Relaxed structures: GeSiO4

In GeSiO4, every Si atom was replaced by Ti or Sn. Each began in the structure of GeSiO4, and the atoms and the lattice relaxed within its symmetry.

GeSiO4 (Pmmm), relaxed in r2SCAN:
{"group": "Pmmm", "cell": {"a": 2.77, "b": 6.079, "c": 6.096}, "sites": [["Ge", "1f", 0.5, 0.5, 0], ["Ge", "1g", 0, 0.5, 0.5], ["O", "2m", 0, 0.2964, 0], ["O", "2n", 0, 0.1853, 0.5], ["O", "2s", 0.5, 0, 0.1921], ["O", "2t", 0.5, 0.5, 0.3041], ["Si", "1a", 0, 0, 0], ["Si", "1d", 0.5, 0, 0.5]]}

GeTiO4 (Pmmm), relaxed in r2SCAN:
{"group": "Pmmm", "cell": {"a": 2.902, "b": 6.392, "c": 6.396}, "sites": [["Ge", "1d", 0.5, 0, 0.5], ["Ge", "1g", 0, 0.5, 0.5], ["O", "2o", 0.5, 0.1954, 0], ["O", "2p", 0.5, 0.3066, 0.5], ["O", "2q", 0, 0, 0.3107], ["O", "2r", 0, 0.5, 0.2009], ["Ti", "1a", 0, 0, 0], ["Ti", "1f", 0.5, 0.5, 0]]}

GeSnO4 (Pmmm), relaxed in r2SCAN:
{"group": "Pmmm", "cell": {"a": 3.043, "b": 6.492, "c": 6.537}, "sites": [["Ge", "1f", 0.5, 0.5, 0], ["Ge", "1g", 0, 0.5, 0.5], ["O", "2m", 0, 0.3181, 0], ["O", "2n", 0, 0.2091, 0.5], ["O", "2s", 0.5, 0, 0.1965], ["O", "2t", 0.5, 0.5, 0.3077], ["Sn", "1a", 0, 0, 0], ["Sn", "1d", 0.5, 0, 0.5]]}

GeTiO4 (Pmmm), held on the lattice of GeSiO4, relaxed in r2SCAN:
{"group": "Pmmm", "cell": {"a": 2.77, "b": 6.079, "c": 6.096}, "sites": [["Ge", "1f", 0.5, 0.5, 0], ["Ge", "1g", 0, 0.5, 0.5], ["O", "2m", 0, 0.3073, 0], ["O", "2n", 0, 0.2053, 0.5], ["O", "2s", 0.5, 0, 0.199], ["O", "2t", 0.5, 0.5, 0.3019], ["Ti", "1a", 0, 0, 0], ["Ti", "1d", 0.5, 0, 0.5]]}
